NbRhIr2 (P4/mmm)

This crystal was derived from NbRhCo2 (P4/mmm; itself made from NbCo3 by substitution) by replacing Co by Ir.

Method
Structure relaxed by PBEsol in the program VASP. Relaxed separately: the machine-learned potential PET-OMAD-S and LDA (GPAW).

Computing times, on virtual CPUs of a shared Intel Xeon server
Method | k-points | One run
PBEsol (VASP) | 11×11×11 | not given
LDA (GPAW) | 11×11×11 | 1.9 min on 2 CPUs
r2SCAN (VASP) | 11×11×11 | not given
PET-OMAD-S | n/a | under 1 s on 1 CPU
One run is the wall time to compute the 4-atom cell from scratch, at fixed geometry with those k-points, plus any analysis of its bands, orbitals and charges, which differs between methods.

The thermal expansion is from quasi-harmonic theory to first order, for the perfect crystal. Against 85 measured crystals, PBEsol's mean coefficient was typically 8% off in insulators and 12% in metals, mostly too low, and one time in ten a quarter off or more. The phonons were computed in supercells, with k-meshes of their own and a smearing of 0.3 eV. The learned potential's expansion is only a rough guide: typically 10% off PBEsol's, and at times a third or more. A metal's electrons add a small part, which the learned potential leaves out. The heat capacity is that of harmonic phonons and any free electrons at the static lattice, with the work of expansion. Against 97 measured crystals, PBEsol's heat capacity was typically 1.5% off, and one time in ten 5% or more.

Structure
Tetragonal, P4/mmm (No. 123), with a = 3.875 Å, c = 3.858 Å
Ir 2e (0, 1/2, 1/2)
Nb 1a (0, 0, 0)
Rh 1c (1/2, 1/2, 0)

Stability
At 0 K, PBEsol finds no imaginary vibration at the zone centre.

Properties
Formation energy (eV/atom): PBEsol gives −0.613, LDA gives −0.604
Volume per atom (Å³): PBEsol gives 14.48, PET-OMAD-S gives 14.50, LDA gives 14.19
Mean linear thermal expansion coefficient at 300 K (10⁻⁶/K): PBEsol gives 6.35, PET-OMAD-S gives 6.35
Heat capacity at constant pressure at 300 K (J/(K·mol of atoms)): PBEsol gives 24.2, PET-OMAD-S gives 24.0

It has no band gap in PBEsol, and the states at the Fermi level are mainly Ir d and Rh d.